Mo2RhCo (Pmmn)

Mo2RhCo was derived from Mo2RhNi (Pmmn) by replacing Ni by Co.

Structure relaxed by r2SCAN in the program VASP. Relaxed separately: PBEsol (VASP) and the machine-learned potential SevenNet-0.

Computing times, on virtual CPUs of a shared Intel Xeon server
Method | k-points | One run
r2SCAN (VASP) | 9×7×8 | 3.4 min on 6 CPUs
PBEsol (VASP) | 9×7×8 | 2.1 min on 2 CPUs
SevenNet-0 | n/a | under 1 s on 1 CPU
One run is the wall time to compute the 8-atom cell from scratch, at fixed geometry with those k-points, plus any analysis of its bands, orbitals and charges, which differs between methods.

The properties listed below are for a state with no moment on Co. Optical values are for the mean permittivity over polarisations, from direct transitions, broadened by 0.1 eV or more, and lack excitons, local fields and phonons. They have a k-mesh of their own (14×10×12), which can leave them a few per cent off. Free electrons have Gaussian fillings of 0.2 eV here, and an assumed damping of 0.1 eV. In tests on known metals, the reflectance of orange or red light was typically 5 points off, but up to 30 in coloured ones such as copper and gold. In tests on known crystals, the index and extinction at 193 nm were typically 0.1 off, and at times 0.6. The density of states is a broadened average over interpolated bands, and can be 20% or more from the value at the Fermi level itself.

The crystal is orthorhombic (Pmmn). Its primitive cell in POSCAR format:
Mo2RhCo
1.0
4.3331 0 0
0 5.3421 0
0 0 4.717
Co Mo Rh
2 4 2
Direct
0.5 0.5 0.6782
0 0 0.3219
0.5 0.25 0.1743
0 0.25 0.8257
0.5 0.75 0.1743
0 0.75 0.8257
0.5 0 0.6629
0 0.5 0.3371

Formation energy (eV/atom): r2SCAN gives 0.012, PBEsol gives −0.092, SevenNet-0 gives −0.123
Volume per atom (Å³): r2SCAN gives 13.65, PBEsol gives 13.41, SevenNet-0 gives 14.00
Reflectance at 589 nm (%): r2SCAN gives 63.1, PBEsol gives 64.7
Refractive index at 589 nm: r2SCAN gives 4.68, PBEsol gives 4.66
Extinction coefficient at 193 nm: r2SCAN gives 2.76, PBEsol gives 2.80
Bulk modulus (GPa): SevenNet-0 gives 266
Density of states within 0.4 eV of E_F (states/eV per atom): r2SCAN gives 0.91, PBEsol gives 0.93

It has no band gap in r2SCAN, and the states at the Fermi level are mainly Mo d and Co d.

At 0 K, SevenNet-0 finds no imaginary vibration in a supercell of 64 atoms.